Pt4AuCu (P4/mmm)

The starting structure is a calculated one from the Alexandria database (agm005905842).

Our DFT code relaxed the cell in r2SCAN, with our DFT code's soft PAW datasets, plane waves to 500 eV, Gaussian smearing of 0.1 eV. That geometry also served for the hybrid HSE06 (our DFT code). A copy was also relaxed with PBEsol (our DFT code) and r2SCAN+SOC (our DFT code).

Computing times, on virtual CPUs of a shared AMD EPYC server
Method | k-points | One run
r2SCAN (our DFT code) | 13×13×3 | 46 s on 1 CPU
r2SCAN (VASP) | 13×13×3 | not given
PBEsol (our DFT code) | 13×13×3 | 24 s on 1 CPU
r2SCAN+SOC (our DFT code) | 13×13×3 | 1.7 min on 1 CPU
HSE06 (our DFT code) | 12×12×3 | 50 s on 6 CPUs
One run is the wall time to compute the 6-atom cell from scratch, at fixed geometry with those k-points, plus any analysis of its bands, orbitals and charges, which differs between methods.

HSE06 tends to make a metal's bands too wide and its moments too large, so a GGA is often nearer to measurement. The density of states is a broadened average over interpolated bands, and can be 20% or more from the value at the Fermi level itself.

Property | Method and value
Formation energy (eV/atom) | r2SCAN gives −0.024, PBEsol gives −0.009, r2SCAN+SOC gives −0.025
Volume per atom (Å³) | r2SCAN gives 15.04, PBEsol gives 14.75, r2SCAN+SOC gives 15.02
Bulk modulus (GPa) | PBEsol gives 244
Density of states at E_F (states/eV per atom) | r2SCAN gives 1.17, HSE06 gives 0.79, PBEsol gives 1.25, r2SCAN+SOC gives 0.99
Shear modulus (GPa) | PBEsol gives 58
Debye temperature from elasticity (K) | PBEsol gives 237

It has no band gap in r2SCAN, and the states at the Fermi level are mainly Pt d. It has none in HSE06 either.

At 0 K, PBEsol finds no imaginary vibration at the zone centre.

The crystal is tetragonal (P4/mmm). Its primitive cell in JSON:
{"lattice_angstrom": [[2.7711, 0.0, 0.0], [0.0, 2.7711, 0.0], [0.0, 0.0, 11.7487]], "species": ["Cu", "Pt", "Pt", "Pt", "Pt", "Au"], "fractional": [[0.0, 0.0, 0.0], [0.0, 0.0, 0.3198], [0.0, 0.0, 0.6802], [0.5, 0.5, 0.1503], [0.5, 0.5, 0.8497], [0.5, 0.5, 0.5]]}